Relaxed structures: Sc4HfRu

In Sc4HfRu, every Sc atom was replaced by Ti, Y or Zr. Each began in the structure of Sc4HfRu, and the atoms and the lattice relaxed within its symmetry.

Sc4HfRu (P4/mmm), relaxed in LDA (VASP):
{"group": "P4/mmm", "cell": {"a": 3.155, "c": 12.179}, "sites": [["Hf", "1a", 0, 0, 0], ["Ru", "1d", 0.5, 0.5, 0.5], ["Sc", "2g", 0, 0, 0.3763], ["Sc", "2h", 0.5, 0.5, 0.1711]]}

Sc4HfRu (P4/mmm), relaxed in r2SCAN+rVV10 (our DFT code):
{"group": "P4/mmm", "cell": {"a": 3.225, "c": 12.502}, "sites": [["Hf", "1a", 0, 0, 0], ["Ru", "1d", 0.5, 0.5, 0.5], ["Sc", "2g", 0, 0, 0.379], ["Sc", "2h", 0.5, 0.5, 0.1724]]}

Sc4HfRu (P4/mmm), relaxed in TM (VASP):
{"group": "P4/mmm", "cell": {"a": 3.225, "c": 12.398}, "sites": [["Hf", "1a", 0, 0, 0], ["Ru", "1d", 0.5, 0.5, 0.5], ["Sc", "2g", 0, 0, 0.3767], ["Sc", "2h", 0.5, 0.5, 0.1722]]}

Sc4HfRu (P4/mmm), relaxed in optB88-vdW (SIESTA):
{"group": "P4/mmm", "cell": {"a": 3.224, "c": 12.39}, "sites": [["Hf", "1a", 0, 0, 0], ["Ru", "1d", 0.5, 0.5, 0.5], ["Sc", "2g", 0, 0, 0.3766], ["Sc", "2h", 0.5, 0.5, 0.1718]]}

Ti4HfRu (P4/mmm), relaxed in PBEsol (our DFT code):
{"group": "P4/mmm", "cell": {"a": 3.038, "c": 10.78}, "sites": [["Hf", "1a", 0, 0, 0], ["Ru", "1d", 0.5, 0.5, 0.5], ["Ti", "2g", 0, 0, 0.3599], ["Ti", "2h", 0.5, 0.5, 0.1922]]}

Ti4HfRu (P4/mmm), relaxed in LDA (VASP):
{"group": "P4/mmm", "cell": {"a": 3.01, "c": 10.609}, "sites": [["Hf", "1a", 0, 0, 0], ["Ru", "1d", 0.5, 0.5, 0.5], ["Ti", "2g", 0, 0, 0.3585], ["Ti", "2h", 0.5, 0.5, 0.1913]]}

Ti4HfRu (P4/mmm), relaxed in r2SCAN+rVV10 (our DFT code):
{"group": "P4/mmm", "cell": {"a": 3.058, "c": 10.881}, "sites": [["Hf", "1a", 0, 0, 0], ["Ru", "1d", 0.5, 0.5, 0.5], ["Ti", "2g", 0, 0, 0.361], ["Ti", "2h", 0.5, 0.5, 0.1927]]}

Ti4HfRu (P4/mmm), relaxed in TM (VASP):
{"group": "P4/mmm", "cell": {"a": 3.06, "c": 10.853}, "sites": [["Hf", "1a", 0, 0, 0], ["Ru", "1d", 0.5, 0.5, 0.5], ["Ti", "2g", 0, 0, 0.36], ["Ti", "2h", 0.5, 0.5, 0.1914]]}

Ti4HfRu (P4/mmm), relaxed in HSE06 (our DFT code):
{"group": "P4/mmm", "cell": {"a": 3.051, "c": 11.035}, "sites": [["Hf", "1a", 0, 0, 0], ["Ru", "1d", 0.5, 0.5, 0.5], ["Ti", "2g", 0, 0, 0.3627], ["Ti", "2h", 0.5, 0.5, 0.195]]}

Y4HfRu (P4/mmm), unstable to distortion according to a learned potential, relaxed in PBEsol (our DFT code):
{"group": "P4/mmm", "cell": {"a": 3.355, "c": 13.789}, "sites": [["Hf", "1a", 0, 0, 0], ["Ru", "1d", 0.5, 0.5, 0.5], ["Y", "2g", 0, 0, 0.3814], ["Y", "2h", 0.5, 0.5, 0.1615]]}

Y4HfRu (P4/mmm), unstable to distortion according to a learned potential, relaxed in LDA (VASP):
{"group": "P4/mmm", "cell": {"a": 3.319, "c": 13.534}, "sites": [["Hf", "1a", 0, 0, 0], ["Ru", "1d", 0.5, 0.5, 0.5], ["Y", "2g", 0, 0, 0.3799], ["Y", "2h", 0.5, 0.5, 0.1618]]}

Y4HfRu (P4/mmm), unstable to distortion according to a learned potential, relaxed in r2SCAN+rVV10 (our DFT code):
{"group": "P4/mmm", "cell": {"a": 3.376, "c": 14.168}, "sites": [["Hf", "1a", 0, 0, 0], ["Ru", "1d", 0.5, 0.5, 0.5], ["Y", "2g", 0, 0, 0.3838], ["Y", "2h", 0.5, 0.5, 0.1615]]}

Y4HfRu (P4/mmm), unstable to distortion according to a learned potential, relaxed in TM (VASP):
{"group": "P4/mmm", "cell": {"a": 3.394, "c": 13.777}, "sites": [["Hf", "1a", 0, 0, 0], ["Ru", "1d", 0.5, 0.5, 0.5], ["Y", "2g", 0, 0, 0.3804], ["Y", "2h", 0.5, 0.5, 0.1627]]}

Y4HfRu (P4/mmm), unstable to distortion according to a learned potential, relaxed in HSE06 (our DFT code):
{"group": "P4/mmm", "cell": {"a": 3.385, "c": 14.421}, "sites": [["Hf", "1a", 0, 0, 0], ["Ru", "1d", 0.5, 0.5, 0.5], ["Y", "2g", 0, 0, 0.3863], ["Y", "2h", 0.5, 0.5, 0.1616]]}

Zr4HfRu (P4/mmm), relaxed in PBEsol (our DFT code):
{"group": "P4/mmm", "cell": {"a": 3.228, "c": 11.672}, "sites": [["Hf", "1a", 0, 0, 0], ["Ru", "1d", 0.5, 0.5, 0.5], ["Zr", "2g", 0, 0, 0.3624], ["Zr", "2h", 0.5, 0.5, 0.1815]]}

Zr4HfRu (P4/mmm), relaxed in LDA (VASP):
{"group": "P4/mmm", "cell": {"a": 3.207, "c": 11.508}, "sites": [["Hf", "1a", 0, 0, 0], ["Ru", "1d", 0.5, 0.5, 0.5], ["Zr", "2g", 0, 0, 0.3613], ["Zr", "2h", 0.5, 0.5, 0.1803]]}

Zr4HfRu (P4/mmm), relaxed in r2SCAN+rVV10 (our DFT code):
{"group": "P4/mmm", "cell": {"a": 3.254, "c": 11.818}, "sites": [["Hf", "1a", 0, 0, 0], ["Ru", "1d", 0.5, 0.5, 0.5], ["Zr", "2g", 0, 0, 0.3634], ["Zr", "2h", 0.5, 0.5, 0.1823]]}

Zr4HfRu (P4/mmm), relaxed in TM (VASP):
{"group": "P4/mmm", "cell": {"a": 3.249, "c": 11.794}, "sites": [["Hf", "1a", 0, 0, 0], ["Ru", "1d", 0.5, 0.5, 0.5], ["Zr", "2g", 0, 0, 0.3628], ["Zr", "2h", 0.5, 0.5, 0.1815]]}

Zr4HfRu (P4/mmm), relaxed in HSE06 (our DFT code):
{"group": "P4/mmm", "cell": {"a": 3.248, "c": 12.014}, "sites": [["Hf", "1a", 0, 0, 0], ["Ru", "1d", 0.5, 0.5, 0.5], ["Zr", "2g", 0, 0, 0.3652], ["Zr", "2h", 0.5, 0.5, 0.1846]]}

Zr4HfRu (P4/mmm), relaxed in optB88-vdW (SIESTA):
{"group": "P4/mmm", "cell": {"a": 3.27, "c": 11.767}, "sites": [["Hf", "1a", 0, 0, 0], ["Ru", "1d", 0.5, 0.5, 0.5], ["Zr", "2g", 0, 0, 0.362], ["Zr", "2h", 0.5, 0.5, 0.1811]]}

Y4HfRu (P4/mmm), held on the lattice of Sc4HfRu, relaxed in r2SCAN (our DFT code):
{"group": "P4/mmm", "cell": {"a": 3.235, "c": 12.57}, "sites": [["Hf", "1a", 0, 0, 0], ["Ru", "1d", 0.5, 0.5, 0.5], ["Y", "2g", 0, 0, 0.3714], ["Y", "2h", 0.5, 0.5, 0.1678]]}

Y4HfRu (P4/mmm), held on the lattice of Sc4HfRu, relaxed in PBEsol (our DFT code):
{"group": "P4/mmm", "cell": {"a": 3.192, "c": 12.371}, "sites": [["Hf", "1a", 0, 0, 0], ["Ru", "1d", 0.5, 0.5, 0.5], ["Y", "2g", 0, 0, 0.3691], ["Y", "2h", 0.5, 0.5, 0.169]]}

Y4HfRu (P4/mmm), held on the lattice of Sc4HfRu, relaxed in LDA (VASP):
{"group": "P4/mmm", "cell": {"a": 3.154, "c": 12.181}, "sites": [["Hf", "1a", 0, 0, 0], ["Ru", "1d", 0.5, 0.5, 0.5], ["Y", "2g", 0, 0, 0.3672], ["Y", "2h", 0.5, 0.5, 0.1693]]}

Y4HfRu (P4/mmm), held on the lattice of Sc4HfRu, relaxed in r2SCAN+rVV10 (our DFT code):
{"group": "P4/mmm", "cell": {"a": 3.225, "c": 12.504}, "sites": [["Hf", "1a", 0, 0, 0], ["Ru", "1d", 0.5, 0.5, 0.5], ["Y", "2g", 0, 0, 0.3708], ["Y", "2h", 0.5, 0.5, 0.1681]]}

Y4HfRu (P4/mmm), held on the lattice of Sc4HfRu, relaxed in TM (VASP):
{"group": "P4/mmm", "cell": {"a": 3.223, "c": 12.422}, "sites": [["Hf", "1a", 0, 0, 0], ["Ru", "1d", 0.5, 0.5, 0.5], ["Y", "2g", 0, 0, 0.3693], ["Y", "2h", 0.5, 0.5, 0.1687]]}

Y4HfRu (P4/mmm), held on the lattice of Sc4HfRu, relaxed in HSE06 (our DFT code):
{"group": "P4/mmm", "cell": {"a": 3.251, "c": 12.536}, "sites": [["Hf", "1a", 0, 0, 0], ["Ru", "1d", 0.5, 0.5, 0.5], ["Y", "2g", 0, 0, 0.3727], ["Y", "2h", 0.5, 0.5, 0.1679]]}
